Relaxed structures: Mg2Hg2Se3Te

In Mg2Hg2Se3Te, one Te atom in 4 was replaced by As, Sb or Bi. All runs used one cell of 32 atoms, in which the atoms and the lattice relaxed.

As substituting for Te in Mg2Hg2Se3Te (P3m1), 1 in 4, spin-polarized, relaxed in PBE:
{"group": "P3m1", "cell": {"a": 8.779, "c": 14.404}, "sites": [["As", "1c", "2/3", "1/3", 0.5454], ["Hg", "1a", 0, 0, 0.0061], ["Hg", "1c", "2/3", "1/3", 0.7217], ["Hg", "3d", 0.1702, 0.3405, 0.7602], ["Hg", "3d", 0.5007, 0.0014, 0.0062], ["Mg", "1a", 0, 0, 0.4853], ["Mg", "1c", "2/3", "1/3", 0.254], ["Mg", "3d", 0.1668, 0.3336, 0.2528], ["Mg", "3d", 0.5049, 0.0098, 0.4854], ["Se", "1a", 0, 0, 0.3054], ["Se", "1a", 0, 0, 0.8197], ["Se", "1c", "2/3", "1/3", 0.0732], ["Se", "3d", 0.0004, 0.5002, 0.3051], ["Se", "3d", 0.1669, 0.3339, 0.0715], ["Se", "3d", 0.5058, 0.0116, 0.819], ["Te", "3d", 0.1673, 0.3347, 0.5606]]}

Sb substituting for Te in Mg2Hg2Se3Te (P3m1), 1 in 4, spin-polarized, relaxed in PBE:
{"group": "P3m1", "cell": {"a": 8.813, "c": 14.525}, "sites": [["Hg", "1a", 0, 0, 0.0023], ["Hg", "1c", "2/3", "1/3", 0.7367], ["Hg", "3d", 0.171, 0.342, 0.7632], ["Hg", "3d", 0.5, 0.0001, 0.0091], ["Mg", "1a", 0, 0, 0.4833], ["Mg", "1c", "2/3", "1/3", 0.2528], ["Mg", "3d", 0.011, 0.5055, 0.4792], ["Mg", "3d", 0.1659, 0.3318, 0.2495], ["Sb", "1c", "2/3", "1/3", 0.5506], ["Se", "1a", 0, 0, 0.3047], ["Se", "1a", 0, 0, 0.8176], ["Se", "1c", "2/3", "1/3", 0.0734], ["Se", "3d", 0.0024, 0.5012, 0.3016], ["Se", "3d", 0.1656, 0.3311, 0.0705], ["Se", "3d", 0.5039, 0.0078, 0.8226], ["Te", "3d", 0.1659, 0.3319, 0.5616]]}

Bi substituting for Te in Mg2Hg2Se3Te (P3m1), 1 in 4, spin-polarized, relaxed in PBE:
{"group": "P3m1", "cell": {"a": 8.828, "c": 14.555}, "sites": [["Bi", "1c", "2/3", "1/3", 0.5494], ["Hg", "1a", 0, 0, 0.001], ["Hg", "1c", "2/3", "1/3", 0.7405], ["Hg", "3d", 0.0004, 0.5002, 0.01], ["Hg", "3d", 0.1714, 0.3428, 0.7644], ["Mg", "1a", 0, 0, 0.4827], ["Mg", "1c", "2/3", "1/3", 0.2529], ["Mg", "3d", 0.0193, 0.5097, 0.4776], ["Mg", "3d", 0.1656, 0.3312, 0.2486], ["Se", "1a", 0, 0, 0.3044], ["Se", "1a", 0, 0, 0.8167], ["Se", "1c", "2/3", "1/3", 0.0737], ["Se", "3d", 0.0033, 0.5017, 0.3006], ["Se", "3d", 0.1651, 0.3302, 0.0703], ["Se", "3d", 0.5033, 0.0066, 0.8237], ["Te", "3d", 0.1655, 0.331, 0.5619]]}
